Trigonal Y2Au3Si from first principles

Y2Au3Si was modelled from Y2Rh3Si (R-3m) by replacing Rh by Au.

Method
We optimised the atoms and lattice with plane-wave r2SCAN, keeping the symmetry. For comparison we relaxed it with the hybrid HSE06.

Computing times, on virtual CPUs of a shared AMD EPYC server
Method | k-points | One run
r2SCAN | 8×8×8 | 39 s on 1 CPU
r2SCAN+SOC | 8×8×8 | 80 s on 1 CPU
HSE06 | 7×7×7 | 34 s on 6 CPUs
HSE12s | 7×7×7 | 38 s on 6 CPUs
One run is the wall time to compute the 6-atom cell from scratch, at fixed geometry with those k-points, plus any analysis of its bands, orbitals and charges, which differs between methods.

A machine-learned potential finds that this structure, once disturbed, distorts and gains at least 14 meV per atom. The plasma energy is the unscreened one, from the bands' slopes on the Fermi surface, which was sampled on a fine grid of its own, and not on the k-mesh. It is not the plasmon's energy, which is shifted by transitions between bands. Among metals that have been measured, Drude fits to optical data mostly come within 10% of such values for simple and noble metals. They are up to about 40% lower for transition metals and their compounds, and lower still for strongly correlated ones. The mean over directions is a root mean square. Spin-orbit coupling can matter with Au: in tests on metals with 5d elements, it lowered the plasma energy by 5% typically and 17% at most. The product ρλ of resistivity and mean free path follows from the Fermi surface alone, which was sampled on a fine grid of its own, and not on the k-mesh. It assumes one mean free path λ for all electrons, and gives neither ρ nor λ by itself. The smaller it is, the less resistivity a thin film's or wire's surfaces add. As a guide to real films it is rough: among metals that have been measured, fits to resistivity against thickness match it for some, and are larger for most, at times tenfold. The mean over directions is a harmonic one, and can be far from the value in any one direction: here the values in the basal plane and along c differ by a factor of up to 1.6. Spin-orbit coupling can matter with Au: in tests on W and Pt, it raised ρλ by 10 to 25%. HSE06 tends to make a metal's bands too wide and its moments too large, so a GGA is often nearer to measurement.

Structure
The crystal is trigonal (R-3m). Its primitive cell in extended XYZ format, in Å:
6
Lattice="2.8181 1.627 4.333 -2.8181 1.627 4.333 0 -3.2541 4.333" pbc="T T T"
Si 0 0 0
Y 0 0 4.815
Y 0 0 8.184
Au 0 -1.627 2.167
Au 1.409 0.814 2.167
Au -1.409 0.814 2.167

Properties
Formation energy (eV/atom): r2SCAN gives −0.617, HSE06 gives −0.604
Volume per atom (Å³): r2SCAN gives 19.87, HSE06 gives 19.94
Drude plasma energy (mean over directions), in eV: r2SCAN gives 4.33
Resistivity times mean free path, ρλ (mean over directions), in 10⁻¹⁶ Ω m²: r2SCAN gives 15.4

It has no band gap in r2SCAN. It has none in HSE06 or HSE12s either.

Stability
At 0 K, PBEsol in a DFT program finds no imaginary vibration at the zone centre, though the machine-learned potential PET-OMat-S finds it unstable, with imaginary vibration at the zone centre (down to 30i cm⁻¹).